Relaxed structures: V3Al

Superlattices of V3Al and V3Ga were built with (001) interfaces. Each has n planes of Al and then n of Ga, and n was varied. Each stands free: its atoms and lattice relaxed, so the two kinds of layer share one in-plane lattice. The two pure crystals are given unstrained, in the same structure.

V3Al (Pm-3n), relaxed in PBEsol (GPAW):
{"group": "Pm-3n", "cell": {"a": 4.764}, "sites": [["Al", "2a", 0, 0, 0], ["V", "6c", 0, 0.5, 0.25]]}

V6AlGa (Pm-3), 1 + 1 superlattice, spin-polarized, relaxed in PBEsol (GPAW):
{"group": "Pm-3", "cell": {"a": 4.751}, "sites": [["Al", "1b", 0.5, 0.5, 0.5], ["Ga", "1a", 0, 0, 0], ["V", "6f", 0, 0.5, 0.2513]]}

V6AlGa (Pm-3), 1 + 1 superlattice, spin-polarized, relaxed in r2SCAN (VASP) (doubtful):
{"group": "Pm-3", "cell": {"a": 4.776}, "sites": [["Al", "1b", 0.5, 0.5, 0.5], ["Ga", "1a", 0, 0, 0], ["V", "6f", 0, 0.5, 0.2519]]}

V3Ga (Pm-3n), relaxed in PBEsol (GPAW):
{"group": "Pm-3n", "cell": {"a": 4.74}, "sites": [["Ga", "2a", 0, 0, 0], ["V", "6c", 0, 0.5, 0.25]]}
